HgIn5 (P-6m2)

This crystal was modelled from MgGa5 (P-6m2) by replacing Mg by Hg, then replacing Ga by In.

Method
We optimised the atoms and lattice with plane-wave r2SCAN in VASP, keeping the symmetry. For comparison we relaxed it with PBEsol (VASP) and the machine-learned potential PET-OMAD-S.

Computing times, on virtual CPUs of a shared AMD EPYC server
Method | k-points | One run
r2SCAN (VASP) | 13×13×2 | not given
r2SCAN (GPAW) | 13×13×2 | 3.1 min on 8 CPUs
PBEsol (VASP) | 13×13×2 | not given
r2SCAN+D4 (VASP) | 13×13×2 | not given
PET-OMAD-S | n/a | under 1 s on 1 CPU
One run is the wall time to compute the 6-atom cell from scratch, at fixed geometry with those k-points, plus any analysis of its bands, orbitals and charges, which differs between methods.

The density of states is a broadened average over interpolated bands, and can be 20% or more from the value at the Fermi level itself.

Properties
Method | Formation energy (eV/atom) | Volume per atom (Å³) | Density of states at E_F (states/eV per atom)
r2SCAN | 0.017 | 26.22 | 0.42
PBEsol | 0.002 | 25.24 | 0.43
PET-OMAD-S | 0.006 | 25.29 | n/a

It has no band gap in r2SCAN, and the states at the Fermi level are mainly In p and In s.

Stability
At 0 K, PET-OMAD-S finds a vibration that is very soft or unstable.

Structure
data_HgIn5
_symmetry_space_group_name_H-M 'P-6m2'
_symmetry_Int_Tables_number 187
_cell_length_a 3.325
_cell_length_b 3.325
_cell_length_c 16.43
_cell_angle_alpha 90
_cell_angle_beta 90
_cell_angle_gamma 120
loop_
_atom_site_label
_atom_site_fract_x
_atom_site_fract_y
_atom_site_fract_z
Hg1 0 0 0
In1 0.6667 0.3333 0.164
In2 0 0 0.3333
In3 0.6667 0.3333 0.5